Relaxed structures: Al2Ga2PSb3

Hydrostatic pressure was applied to Al2Ga2PSb3. The atoms and the lattice relaxed at each pressure.

Al2Ga2PSb3 (Amm2), at 0.5 GPa, relaxed in PBEsol (VASP):
{"group": "Amm2", "cell": {"a": 4.21, "b": 8.425, "c": 11.902}, "sites": [["Al", "2b", 0.5, 0, 0.5158], ["Al", "2b", 0.5, 0, 0.9982], ["Ga", "4d", 0, 0.2349, 0.7432], ["P", "2a", 0, 0, 0.6258], ["Sb", "2a", 0, 0, 0.126], ["Sb", "4e", 0.5, 0.2471, 0.3739]]}

Al2Ga2PSb3 (Amm2), at 1 GPa, relaxed in PBEsol (VASP):
{"group": "Amm2", "cell": {"a": 4.199, "b": 8.402, "c": 11.87}, "sites": [["Al", "2b", 0.5, 0, 0.516], ["Al", "2b", 0.5, 0, 0.9981], ["Ga", "4d", 0, 0.2348, 0.7431], ["P", "2a", 0, 0, 0.6258], ["Sb", "2a", 0, 0, 0.126], ["Sb", "4e", 0.5, 0.2469, 0.3739]]}

Al2Ga2PSb3 (Amm2), at 1.5 GPa, relaxed in PBEsol (VASP):
{"group": "Amm2", "cell": {"a": 4.188, "b": 8.38, "c": 11.839}, "sites": [["Al", "2b", 0.5, 0, 0.5161], ["Al", "2b", 0.5, 0, 0.998], ["Ga", "4d", 0, 0.2348, 0.7431], ["P", "2a", 0, 0, 0.6258], ["Sb", "2a", 0, 0, 0.1261], ["Sb", "4e", 0.5, 0.2467, 0.3739]]}
